CdZn2Te3 (C2221)

The starting structure is that of ZnTe (F-43m), with 1/3 of the Zn replaced by Cd in one ordered arrangement.

Method
r2SCAN: meta-GGA DFT (VASP), gave the structure
HSE06@PBE: hybrid DFT (GPAW), at the r2SCAN geometry
PBE: plane-wave DFT (VASP), relaxed for itself

Computing times, on virtual CPUs of a shared server
Method | k-points | One run
r2SCAN (VASP) | 4×4×4 | not given
r2SCAN (GPAW) | 4×4×4 | 4.6 min on 8 CPUs
PBE (VASP) | 4×4×4 | not given
GLLB-SC (GPAW) | 4×4×4 | 2.9 min on 2 CPUs
HSE06@PBE (GPAW) | 3×3×2 | 3.5 min on 4 CPUs
One run is the wall time to compute the 12-atom cell from scratch, at fixed geometry with those k-points, plus any analysis of its bands, orbitals and charges, which differs between methods.

Spin-orbit coupling is left out of the properties listed below, though the crystal holds Te.

Structure
{"space_group": "C2221 (No. 20)", "abc_angstrom": [6.28, 18.722, 6.254], "angles": [90, 90, 90], "sites": [["Zn", "4b", 0, 0.4154, 0.25], ["Zn", "4b", 0, 0.7485, 0.25], ["Cd", "4b", 0, 0.0862, 0.25], ["Te", "4a", 0.7286, 0, 0], ["Te", "8c", 0.2394, 0.329, 0.4847]]}

Properties
Property | r2SCAN | HSE06@PBE | PBE
Band gap (eV) | 1.51 | 1.75 | 0.85
Formation energy (eV/atom) | −0.559 | n/a | −0.456
Volume per atom (Å³) | 30.64 | n/a | 31.61
Harmonic-mean electron mass (m_e) | 0.104 | n/a | 0.068
Harmonic-mean hole mass (m_e) | 0.22 | n/a | 0.16

In r2SCAN the gap is direct; the valence edge is mainly Te p; the conduction edge is mainly Te s and Zn s. The machine-learned potential PET-OMAD-S+D3(BJ) disagrees on the formation energy, giving −0.295 eV/atom. Local-orbital revPBE+D3 in the program SIESTA disagrees on the formation energy, giving −0.305 eV/atom.

Experiment
A sample of this composition has been made, with a cell that fits F-43m (Kosyak et al., 2016).

Stability
At 0 K, local-orbital revPBE+D3 in the program SIESTA finds no imaginary vibration at the zone centre.